IrNiCu3Al5 (Cm)

The starting structure is that of AlCu (C2/m), with 1/5 of the Cu replaced by Ni and 1/5 of the Cu replaced by Ir in one ordered arrangement.

We optimised the atoms and lattice with plane-wave r2SCAN in VASP, keeping the symmetry. For comparison we relaxed it with the machine-learned potential PET-OMat-S.

Computing times, on virtual CPUs of a shared Intel Xeon server
Method | k-points | One run
r2SCAN (VASP) | 8×8×8 | not given
r2SCAN (GPAW) | 8×8×8 | 8.9 min on 8 CPUs
OFR2 (VASP) | 8×8×8 | not given
PET-OMat-S | n/a | under 1 s on 1 CPU
One run is the wall time to compute the 10-atom cell from scratch, at fixed geometry with those k-points, plus any analysis of its bands, orbitals and charges, which differs between methods.

The properties listed below are for a state with no moment on Ni. The density of states is a broadened average over interpolated bands, and can be 20% or more from the value at the Fermi level itself. The k-mesh alone can make changes of about 3% in the density of states, so its trend here is hardly resolved.

Formation energy (eV/atom): r2SCAN gives −0.463, PET-OMat-S gives −0.430
Volume per atom (Å³): r2SCAN gives 13.74, PET-OMat-S gives 14.03
Bulk modulus (GPa): PET-OMat-S gives 133
Density of states at E_F (states/eV per atom): r2SCAN gives 0.30

It has no band gap in r2SCAN.

At 0 K, PET-OMat-S finds no imaginary vibration in a supercell of 80 atoms.

data_IrNiCu3Al5
_symmetry_space_group_name_H-M 'Cm'
_symmetry_Int_Tables_number 8
_cell_length_a 12.078
_cell_length_b 4.039
_cell_length_c 6.693
_cell_angle_alpha 90
_cell_angle_beta 122.65
_cell_angle_gamma 90
loop_
_atom_site_label
_atom_site_fract_x
_atom_site_fract_y
_atom_site_fract_z
Al1 0.4989 0 0.5114
Al2 0.1569 0 0.8519
Al3 0.8519 0 0.1439
Al4 0.3809 0 0.7876
Al5 0.6201 0 0.2304
Ni1 0.008 0 0.996
Cu1 0.2587 0 0.2897
Cu2 0.0953 0 0.4269
Cu3 0.8913 0 0.5481
Ir1 0.7381 0 0.7142